Relaxed structures: Sc3YAl2N6

In Sc3YAl2N6, every Al atom was replaced by B or Ga. Each began in the structure of Sc3YAl2N6, and the atoms and the lattice relaxed within its symmetry.

Sc3YAl2N6 (Cm), relaxed in PBEsol (VASP):
{"group": "Cm", "cell": {"a": 11.489, "b": 3.48, "c": 7.814, "beta": 94.52}, "sites": [["Al", "2a", 0.1227, 0.5, 0.7351], ["Al", "2a", 0.2696, 0, 0.0543], ["N", "2a", 0.049, 0, 0.6634], ["N", "2a", 0.0736, 0, 0.2477], ["N", "2a", 0.2007, 0.5, 0.9635], ["N", "2a", 0.255, 0.5, 0.5889], ["N", "2a", 0.3328, 0, 0.2838], ["N", "2a", 0.4083, 0, 0.9319], ["Sc", "2a", 0.049, 0.5, 0.1108], ["Sc", "2a", 0.196, 0, 0.4565], ["Sc", "2a", 0.3842, 0.5, 0.8003], ["Y", "2a", 0.4192, 0.5, 0.4038]]}

Sc3YGa2N6 (Cm), held on the lattice of Sc3YAl2N6, relaxed in PBEsol (VASP):
{"group": "Cm", "cell": {"a": 11.489, "b": 3.48, "c": 7.814, "beta": 94.52}, "sites": [["Ga", "2a", 0.1197, 0.5, 0.7346], ["Ga", "2a", 0.2723, 0, 0.0546], ["N", "2a", 0.0444, 0, 0.658], ["N", "2a", 0.0715, 0, 0.2505], ["N", "2a", 0.2014, 0.5, 0.964], ["N", "2a", 0.2579, 0.5, 0.5858], ["N", "2a", 0.3313, 0, 0.2878], ["N", "2a", 0.4149, 0, 0.9287], ["Sc", "2a", 0.0518, 0.5, 0.1132], ["Sc", "2a", 0.1941, 0, 0.4586], ["Sc", "2a", 0.3835, 0.5, 0.8003], ["Y", "2a", 0.4173, 0.5, 0.404]]}
